Magnetic moments of SrMn2O4 (Pnma)

The starting structure is that of SrIn2O4 (Pnma), with In replaced by Mn.

Method
VASP relaxed the atoms and the lattice in PBE+U, with PBE PAW potentials (O, Mn_pv, Sr_sv), a 520 eV cutoff, Gaussian smearing of 0.05 eV, U = 3.9 eV on Mn d and 3×7×2 k-points along the computed cell's own vectors. r2SCAN was run once at that geometry, with no U, from the same starting spins. The spins are collinear and spin–orbit coupling is left out, so no moment has an orbital part. An atom's moment is the part within a sphere round it, so the atoms' moments needn't add up to the cell's. In a test, such moments on V to Ni lay typically 0.2 to 0.4 μB from measured ordered moments. In a test, a search of spin orders like the one below ended with antiparallel spins for three in four known antiferromagnets, and with parallel ones for seven in eight ferromagnets.

Computing times, on virtual CPUs of a shared server
Method | k-points | Work | Runs | Total CPU time
PBE+U (VASP) | 3×7×2 | 1 cell of 28 atoms, relaxed | 5 | 4.1 h
r2SCAN (VASP) | 3×7×2 | 1 cell of 28 atoms, fixed geometry | 1 | 82 min
A total includes any relaxation, mostly from another method's geometry, and further runs for band edges, spin states, other properties or references, whose cells and meshes can differ.

A machine-learned potential finds that the relaxed structure, once disturbed, distorts and gains about 22 meV per atom or more. In a metal, r2SCAN tends to overstate moments. The PBE+U formation energy is against the pure elements, each relaxed by the same method but with no U on Mn. It includes the fitted corrections of Wang et al. (2021) that the Materials Project uses: −0.687 eV for each O and −1.668 eV for each Mn. In a test on known compounds, such values lay typically 0.05 eV per atom from measured enthalpies, and over 0.18 in one case of ten. It doesn't show whether the crystal is stable against other compounds.

Results
Net spin moment of the 28-atom cell: PBE+U gives 32.00 μB, r2SCAN gives 32.00 μB
Formation energy: PBE+U gives −2.330 eV/atom
Volume: PBE+U gives 11.90 Å³ per atom

In PBE+U the state given has parallel spins, and no gap or one of under 0.1 eV. Its spins started with sizes of 5 μB on Mn. The crystal was first relaxed from a start with parallel spins, and two other patterns of signs were then tried at that geometry. The first state is the one given. The nearest other had antiparallel spins that cancel, and lay 22 meV per atom of Mn above it. An order that wasn't tried may lie lower. The relaxation kept the symmetry of the atoms and their starting spins. Any distortions of under 0.02 Å were then averaged out.

Structure
The crystal is orthorhombic, Pnma (No. 62), with a = 9.497 Å, b = 3.227 Å, c = 10.875 Å. These and the sites are of the conventional cell, and the computed one has 28 atoms.

Element | Site | Position | Spin moment in PBE+U (μB) | Spin moment in r2SCAN (μB)
O | 4c | 0.2793, 1/4, 0.3472 | −0.03 | 0.02
O | 4c | 0.3925, 1/4, 0.0251 | −0.07 | 0.00
O | 4c | 0.0149, 3/4, 0.2768 | −0.06 | −0.02
O | 4c | 0.0780, 1/4, 0.0691 | −0.06 | 0.03
Mn | 4c | 0.0778, 1/4, 0.3963 | 3.96 | 3.80
Mn | 4c | 0.0646, 1/4, 0.8913 | 4.02 | 3.89
Sr | 4c | 0.2449, 1/4, 0.6569 | 0.01 | 0.01